Relaxed structures: VGe2Sb

Hydrostatic pressure was applied to VGe2Sb. The atoms and the lattice relaxed at each pressure.

VGe2Sb (P3m1), at 2 GPa, relaxed in r2SCAN+D3(BJ) (VASP):
{"group": "P3m1", "cell": {"a": 3.869, "c": 20.131}, "sites": [["Ge", "1a", 0, 0, 0.2519], ["Ge", "1a", 0, 0, 0.4994], ["Ge", "1b", "1/3", "2/3", 0.3193], ["Ge", "1b", "1/3", "2/3", 0.9351], ["Ge", "1c", "2/3", "1/3", 0.0149], ["Ge", "1c", "2/3", "1/3", 0.6952], ["Sb", "1a", 0, 0, 0.6286], ["Sb", "1c", "2/3", "1/3", 0.1511], ["Sb", "1c", "2/3", "1/3", 0.8595], ["V", "1a", 0, 0, 0.3793], ["V", "1b", "1/3", "2/3", 0.0661], ["V", "1b", "1/3", "2/3", 0.4459]]}

VGe2Sb (P3m1), at 2 GPa, relaxed in rev-vdW-DF2 (VASP):
{"group": "P3m1", "cell": {"a": 3.876, "c": 20.283}, "sites": [["Ge", "1a", 0, 0, 0.2524], ["Ge", "1a", 0, 0, 0.501], ["Ge", "1b", "1/3", "2/3", 0.3204], ["Ge", "1b", "1/3", "2/3", 0.9329], ["Ge", "1c", "2/3", "1/3", 0.0122], ["Ge", "1c", "2/3", "1/3", 0.7002], ["Sb", "1a", 0, 0, 0.6314], ["Sb", "1c", "2/3", "1/3", 0.1493], ["Sb", "1c", "2/3", "1/3", 0.8547], ["V", "1a", 0, 0, 0.3807], ["V", "1b", "1/3", "2/3", 0.0643], ["V", "1b", "1/3", "2/3", 0.4467]]}

VGe2Sb (P3m1), at 4 GPa, relaxed in r2SCAN+D3(BJ) (VASP):
{"group": "P3m1", "cell": {"a": 3.824, "c": 19.874}, "sites": [["Ge", "1a", 0, 0, 0.2515], ["Ge", "1a", 0, 0, 0.5026], ["Ge", "1b", "1/3", "2/3", 0.319], ["Ge", "1b", "1/3", "2/3", 0.9321], ["Ge", "1c", "2/3", "1/3", 0.0108], ["Ge", "1c", "2/3", "1/3", 0.7006], ["Sb", "1a", 0, 0, 0.6326], ["Sb", "1c", "2/3", "1/3", 0.15], ["Sb", "1c", "2/3", "1/3", 0.8543], ["V", "1a", 0, 0, 0.3806], ["V", "1b", "1/3", "2/3", 0.0646], ["V", "1b", "1/3", "2/3", 0.4476]]}

VGe2Sb (P3m1), at 4 GPa, relaxed in rev-vdW-DF2 (VASP):
{"group": "P3m1", "cell": {"a": 3.826, "c": 20.133}, "sites": [["Ge", "1a", 0, 0, 0.2517], ["Ge", "1a", 0, 0, 0.5028], ["Ge", "1b", "1/3", "2/3", 0.3195], ["Ge", "1b", "1/3", "2/3", 0.9319], ["Ge", "1c", "2/3", "1/3", 0.01], ["Ge", "1c", "2/3", "1/3", 0.7033], ["Sb", "1a", 0, 0, 0.6331], ["Sb", "1c", "2/3", "1/3", 0.1494], ["Sb", "1c", "2/3", "1/3", 0.852], ["V", "1a", 0, 0, 0.3811], ["V", "1b", "1/3", "2/3", 0.0642], ["V", "1b", "1/3", "2/3", 0.4471]]}

VGe2Sb (P3m1), at 6 GPa, relaxed in r2SCAN+D3(BJ) (VASP):
{"group": "P3m1", "cell": {"a": 3.783, "c": 19.737}, "sites": [["Ge", "1a", 0, 0, 0.2511], ["Ge", "1a", 0, 0, 0.5043], ["Ge", "1b", "1/3", "2/3", 0.3184], ["Ge", "1b", "1/3", "2/3", 0.9308], ["Ge", "1c", "2/3", "1/3", 0.0086], ["Ge", "1c", "2/3", "1/3", 0.7035], ["Sb", "1a", 0, 0, 0.6345], ["Sb", "1c", "2/3", "1/3", 0.15], ["Sb", "1c", "2/3", "1/3", 0.8514], ["V", "1a", 0, 0, 0.3811], ["V", "1b", "1/3", "2/3", 0.0644], ["V", "1b", "1/3", "2/3", 0.4481]]}

VGe2Sb (P3m1), at 6 GPa, relaxed in rev-vdW-DF2 (VASP):
{"group": "P3m1", "cell": {"a": 3.773, "c": 20.07}, "sites": [["Ge", "1a", 0, 0, 0.2512], ["Ge", "1a", 0, 0, 0.5043], ["Ge", "1b", "1/3", "2/3", 0.3187], ["Ge", "1b", "1/3", "2/3", 0.9316], ["Ge", "1c", "2/3", "1/3", 0.0083], ["Ge", "1c", "2/3", "1/3", 0.7056], ["Sb", "1a", 0, 0, 0.6339], ["Sb", "1c", "2/3", "1/3", 0.1497], ["Sb", "1c", "2/3", "1/3", 0.8498], ["V", "1a", 0, 0, 0.3814], ["V", "1b", "1/3", "2/3", 0.0645], ["V", "1b", "1/3", "2/3", 0.4473]]}
